Relaxed structures: KOs2S6

In KOs2S6, every Os atom was replaced by Fe, Mo, Ru or Re. Each began in the structure of KOs2S6, and the atoms and the lattice relaxed within its symmetry.

KOs2S6 (Fd-3m), unstable to distortion according to a learned potential, relaxed in r2SCAN+rVV10 (VASP):
{"group": "Fd-3m", "origin": 2, "cell": {"a": 11.889}, "sites": [["K", "8b", 0.125, 0.125, 0.625], ["Os", "16c", 0, 0, 0], ["S", "48f", 0.0835, 0.375, 0.375]]}

KRe2S6 (Fd-3m), unstable to distortion according to a learned potential, relaxed in r2SCAN+rVV10 (VASP):
{"group": "Fd-3m", "origin": 2, "cell": {"a": 12.191}, "sites": [["K", "8b", 0.125, 0.125, 0.625], ["Re", "16c", 0, 0, 0], ["S", "48f", 0.0735, 0.375, 0.375]]}

KFe2S6 (Fd-3m), held on the lattice of KOs2S6, spin-polarized, relaxed in PBE (GPAW):
{"group": "Fd-3m", "origin": 2, "cell": {"a": 12.009}, "sites": [["Fe", "16c", 0, 0, 0], ["K", "8b", 0.125, 0.125, 0.625], ["S", "48f", 0.0762, 0.375, 0.375]]}
